Relaxed structures: Ca3Pd2Ag7

One point defect at a time was put into Ca3Pd2Ag7: Pd vacancy; H interstitial. The perfect cell has 36 atoms. Its lattice was held, and the atoms relaxed.

Ca3Pd2Ag7 (C2/m), relaxed in r2SCAN:
{"group": "C2/m", "cell": {"a": 9.609, "b": 5.548, "c": 9.774, "beta": 109.13}, "sites": [["Ag", "2d", 0, 0.5, 0.5], ["Ag", "4i", 0.0834, 0.5, 0.2469], ["Ag", "8j", 0.1682, 0.2484, 0.7532], ["Ca", "2a", 0, 0, 0], ["Ca", "4i", 0.1402, 0, 0.4201], ["Pd", "4i", 0.1672, 0.5, 0.0008]]}

Ca3Pd2Ag7 (C2/m), relaxed in PBEsol:
{"group": "C2/m", "cell": {"a": 9.512, "b": 5.492, "c": 9.671, "beta": 109.14}, "sites": [["Ag", "2d", 0, 0.5, 0.5], ["Ag", "4i", 0.0834, 0.5, 0.2471], ["Ag", "8j", 0.1681, 0.2484, 0.7528], ["Ca", "2a", 0, 0, 0], ["Ca", "4i", 0.1401, 0, 0.4199], ["Pd", "4i", 0.1673, 0.5, 0.0009]]}

A neutral Pd vacancy in Ca3Pd2Ag7 (C2/m), 36-atom cell, relaxed in r2SCAN:
35
Lattice="-8.3213 -4.8043 0 8.3213 -4.8043 0 2.7738 1.6014 9.234" pbc="T T T"
Pd -2.752 -7.916 0.011
Ca -8.305 -4.795 0.009
Pd 0.09 -3.229 0.011
Ag 5.55 -4.802 2.218
Ag -4.157 -2.4 2.181
Ag -1.383 -2.402 2.218
Ag -1.387 -7.226 2.304
Ag 1.406 -7.204 2.299
Ag -5.536 -4.789 2.299
Ag -0.013 -4.796 2.272
Ag 1.37 -2.392 2.304
Ag 4.161 -2.417 2.272
Ca -2.774 -4.804 3.869
Ca 2.774 -4.805 3.869
Ca -0.003 -0.002 3.905
Ag 0.001 -6.404 4.628
Ag -2.782 -1.606 4.56
Ag 2.776 -1.601 4.628
Ca -5.552 -3.205 5.372
Ca 0.006 -3.203 5.371
Ca 5.55 -3.198 5.371
Ag 1.406 -5.617 6.945
Ag 4.167 -5.584 6.916
Ag -2.753 -3.208 6.916
Ag 4.16 -0.778 6.945
Ag -1.402 -5.614 6.964
Ag 2.759 -3.212 6.964
Ag 8.316 -3.226 7.034
Ag -1.376 -0.794 7
Ag 1.364 -0.794 7.034
Pd -2.792 -4.778 9.226
Pd 2.787 -4.833 9.226
Ca 0.002 -3.235 9.233
Ca 5.521 -3.185 9.233
Pd -2.878 -1.662 9.231

A neutral Pd vacancy in Ca3Pd2Ag7 (C2/m), 36-atom cell, relaxed in PBEsol:
35
Lattice="-8.2376 -4.756 0 8.2376 -4.756 0 2.7459 1.5853 9.1364" pbc="T T T"
Pd -2.73 -7.817 0.012
Ca -8.234 -4.754 0.008
Pd 0.103 -3.212 0.012
Ag 5.494 -4.753 2.189
Ag -4.116 -2.376 2.155
Ag -1.369 -2.378 2.189
Ag -1.372 -7.151 2.282
Ag 1.39 -7.133 2.279
Ag -5.482 -4.742 2.279
Ag -0.009 -4.749 2.259
Ag 1.359 -2.369 2.282
Ag 4.12 -2.39 2.259
Ca -2.746 -4.753 3.827
Ca 2.748 -4.758 3.827
Ca -0.005 -0.003 3.862
Ag -2.753 -1.589 4.508
Ag 0.001 -6.344 4.583
Ag 2.744 -1.583 4.583
Ca -5.499 -3.175 5.316
Ca 0.006 -3.17 5.314
Ca 5.495 -3.166 5.314
Ag 4.123 -5.532 6.837
Ag -2.729 -3.175 6.837
Ag -1.387 -5.553 6.883
Ag 1.391 -5.559 6.87
Ag 2.734 -3.181 6.883
Ag -1.364 -0.787 6.925
Ag 4.12 -0.772 6.87
Ag 8.232 -3.193 6.965
Ag 1.351 -0.787 6.965
Pd 2.762 -4.779 9.128
Pd -2.758 -4.731 9.128
Ca 0.003 -3.186 9.134
Ca 5.48 -3.161 9.134
Pd -2.862 -1.652 9.134

A neutral H interstitial in Ca3Pd2Ag7 (C2/m), 36-atom cell, relaxed in r2SCAN:
37
Lattice="-8.3213 -4.8043 0 8.3213 -4.8043 0 2.7738 1.6014 9.234" pbc="T T T"
Pd 2.751 -8.013 0.011
Pd -2.859 -7.938 0.025
Pd 5.491 -6.433 0.002
Ca -2.84 -4.776 0.005
Ca 2.739 -4.832 0.004
Pd -0.055 -3.289 0.012
Ca 0.022 -0.125 0.015
Ag -1.454 -7.215 2.332
Ag 1.349 -7.218 2.266
Ag 4.104 -7.224 2.299
Ag -5.599 -4.805 2.274
Ag -0.039 -4.795 2.322
Ag 5.49 -4.808 2.279
Ag -1.421 -2.412 2.277
Ag 1.329 -2.411 2.264
Ag 4.106 -2.425 2.33
Ca -2.819 -4.815 3.89
Ca 2.722 -4.816 3.89
Ca 8.276 -4.815 3.892
Ag -0.034 -6.433 4.619
Ag 5.506 -6.42 4.623
Ag 2.717 -1.588 4.623
Ca -0.045 -3.206 5.349
Ca 2.736 -8.02 5.352
Ca 5.505 -3.21 5.353
Ag -1.45 -5.607 6.915
Ag 1.353 -5.593 6.893
Ag 6.904 -5.608 6.948
Ag 2.742 -3.209 6.917
Ag 4.121 -5.595 6.968
Ag -2.823 -3.22 6.971
Ag 8.269 -3.218 6.976
Ag 1.338 -0.795 6.971
Ag 4.123 -0.799 6.982
H 1.604 -6.078 9.056
Pd 2.681 -4.743 9.229
Pd 5.577 -0.042 9.232

A neutral H interstitial in Ca3Pd2Ag7 (C2/m), 36-atom cell, relaxed in PBEsol:
37
Lattice="-8.2376 -4.756 0 8.2376 -4.756 0 2.7459 1.5853 9.1364" pbc="T T T"
Pd 2.717 -7.932 0.012
Pd 5.438 -6.361 0.003
Ca 2.713 -4.785 0.005
Ca -2.807 -4.734 0.005
Pd -0.05 -3.246 0.014
Pd 5.384 -3.13 0.027
Ca 0.016 -0.112 0.018
Ag 1.318 -2.388 2.248
Ag 4.066 -7.153 2.275
Ag -1.433 -7.144 2.285
Ag 1.338 -7.147 2.254
Ag -5.539 -4.758 2.253
Ag 5.438 -4.76 2.267
Ag -0.038 -4.747 2.302
Ag -1.407 -2.389 2.257
Ag 4.067 -2.4 2.311
Ca -2.789 -4.768 3.846
Ca 2.696 -4.769 3.849
Ca 8.193 -4.765 3.849
Ag -0.035 -6.367 4.57
Ag 5.451 -6.358 4.576
Ag 2.689 -1.572 4.576
Ca 2.708 -7.939 5.299
Ca -0.044 -3.175 5.298
Ca 5.449 -3.179 5.298
Ag -1.436 -5.552 6.839
Ag 1.337 -5.543 6.839
Ag 2.713 -3.178 6.841
Ag 6.834 -5.554 6.877
Ag 4.077 -5.543 6.885
Ag -2.794 -3.189 6.896
Ag 8.187 -3.188 6.892
Ag 1.324 -0.791 6.897
Ag 4.082 -0.793 6.903
H 1.565 -5.979 8.924
Pd 2.691 -4.689 9.134
Pd 5.51 -0.041 9.135
